Crystal record: RuNiGe2 (P21)

The starting structure is that of CoSi (P2_13), with Co replaced by equal parts of Ru and Ni and Si replaced by Ge in one ordered arrangement.

PBE: plane-wave DFT (VASP), gave the structure
MACE-MPA-0: machine-learned potential, relaxed for itself
r2SCAN: meta-GGA DFT (our DFT code), relaxed for itself

Computing times, on virtual CPUs of a shared Intel Xeon (Granite Rapids) server
Method | k-points | One run
PBE (VASP) | 7×7×7 | not given
r2SCAN (our DFT code) | 7×7×7 | 2.7 min on 2 CPUs
MACE-MPA-0 | n/a | under 1 s on 1 CPU
One run is the wall time to compute the 8-atom cell from scratch, at fixed geometry with those k-points, plus any analysis of its bands, orbitals and charges, which differs between methods.

The density of states is a broadened average over interpolated bands, and can be 20% or more from the value at the Fermi level itself. The properties listed below are for a state with no moment on Ni.

Formation energy (eV/atom): PBE gives −0.265, MACE-MPA-0 gives −0.266, r2SCAN gives −0.232
Volume per atom (Å³): PBE gives 13.82, MACE-MPA-0 gives 13.68, r2SCAN gives 13.42
Bulk modulus (GPa): MACE-MPA-0 gives 141
Density of states at E_F (states/eV per atom): PBE gives 0.15, r2SCAN gives 0.13

It has no band gap in PBE, and the states at the Fermi level are mainly Ru d and Ni d.

At 0 K, MACE-MPA-0 finds no imaginary vibration in a supercell of 64 atoms.

The crystal is monoclinic (P21). Its primitive cell in POSCAR format:
RuNiGe2
1.0
4.8116 0 0.0051
0 4.8316 0
0.0053 0 4.7558
Ni Ge Ru
2 4 2
Direct
0.111 0.3659 0.8643
0.889 0.8659 0.1357
0.0952 0.8389 0.6686
0.4137 0.6583 0.1561
0.9048 0.3389 0.3314
0.5863 0.1583 0.8439
0.3736 0.1369 0.354
0.6264 0.6369 0.646